Relaxed structures: Sn3SSe2

One point defect at a time was put into Sn3SSe2: S vacancy; Sn-on-S antisite; Sn vacancy (next to 6 Se). The perfect cell has 24 atoms. Its lattice was held, and the atoms relaxed.

Sn3SSe2 (P-3m1), relaxed in LDA (CP2K):
{"group": "P-3m1", "cell": {"a": 4.127, "c": 10.086}, "sites": [["S", "1a", 0, 0, 0], ["Se", "2d", "1/3", "2/3", 0.3284], ["Sn", "1b", 0, 0, 0.5], ["Sn", "2d", "1/3", "2/3", 0.8422]]}

A neutral S vacancy in Sn3SSe2 (P-3m1), 24-atom cell, relaxed in PBEsol (GPAW):
{"group": "P-3m1", "cell": {"a": 8.308, "c": 10.161}, "sites": [["S", "3e", 0, 0.5, 0], ["Se", "2d", "1/3", "2/3", 0.3155], ["Se", "6i", 0.167, 0.334, 0.6709], ["Sn", "1b", 0, 0, 0.5], ["Sn", "2d", "1/3", "2/3", 0.8422], ["Sn", "3f", 0, 0.5, 0.5], ["Sn", "6i", 0.1628, 0.3255, 0.1517]]}

A neutral S vacancy in Sn3SSe2 (P-3m1), 24-atom cell, relaxed in LDA (CP2K):
{"group": "P-3m1", "cell": {"a": 8.253, "c": 10.086}, "sites": [["S", "3e", 0, 0.5, 0], ["Se", "2d", "1/3", "2/3", 0.3162], ["Se", "6i", 0.1671, 0.3341, 0.6706], ["Sn", "1b", 0, 0, 0.5], ["Sn", "2d", "1/3", "2/3", 0.8416], ["Sn", "3f", 0, 0.5, 0.5], ["Sn", "6i", 0.1628, 0.3256, 0.1523]]}

A neutral Sn-on-S antisite in Sn3SSe2 (P-3m1), 24-atom cell, relaxed in PBEsol (GPAW):
{"group": "P-3m1", "cell": {"a": 8.308, "c": 10.161}, "sites": [["S", "3e", 0, 0.5, 0], ["Se", "2d", "1/3", "2/3", 0.3382], ["Se", "6i", 0.1675, 0.3351, 0.6701], ["Sn", "1a", 0, 0, 0], ["Sn", "1b", 0, 0, 0.5], ["Sn", "2d", "1/3", "2/3", 0.8408], ["Sn", "3f", 0, 0.5, 0.5], ["Sn", "6i", 0.1693, 0.3385, 0.1585]]}

A neutral Sn-on-S antisite in Sn3SSe2 (P-3m1), 24-atom cell, relaxed in LDA (CP2K):
{"group": "P-3m1", "cell": {"a": 8.253, "c": 10.086}, "sites": [["S", "3e", 0, 0.5, 0], ["Se", "2d", "1/3", "2/3", 0.338], ["Se", "6i", 0.1676, 0.3352, 0.6698], ["Sn", "1a", 0, 0, 0], ["Sn", "1b", 0, 0, 0.5], ["Sn", "2d", "1/3", "2/3", 0.8403], ["Sn", "3f", 0, 0.5, 0.5], ["Sn", "6i", 0.1682, 0.3363, 0.1583]]}

A neutral Sn vacancy (next to 6 Se) in Sn3SSe2 (P-3m1), 24-atom cell, relaxed in PBEsol (GPAW):
{"group": "P-3m1", "cell": {"a": 8.308, "c": 10.161}, "sites": [["S", "1a", 0, 0, 0], ["S", "3e", 0, 0.5, 0], ["Se", "2d", "1/3", "2/3", 0.3293], ["Se", "6i", 0.1681, 0.3362, 0.6722], ["Sn", "2d", "1/3", "2/3", 0.833], ["Sn", "3f", 0, 0.5, 0.5], ["Sn", "6i", 0.1659, 0.3318, 0.1593]]}

A neutral Sn vacancy (next to 6 Se) in Sn3SSe2 (P-3m1), 24-atom cell, relaxed in LDA (CP2K):
{"group": "P-3m1", "cell": {"a": 8.253, "c": 10.086}, "sites": [["S", "1a", 0, 0, 0], ["S", "3e", 0, 0.5, 0], ["Se", "2d", "1/3", "2/3", 0.3293], ["Se", "6i", 0.1682, 0.3364, 0.6723], ["Sn", "2d", "1/3", "2/3", 0.8314], ["Sn", "3f", 0, 0.5, 0.5], ["Sn", "6i", 0.1661, 0.3322, 0.1592]]}
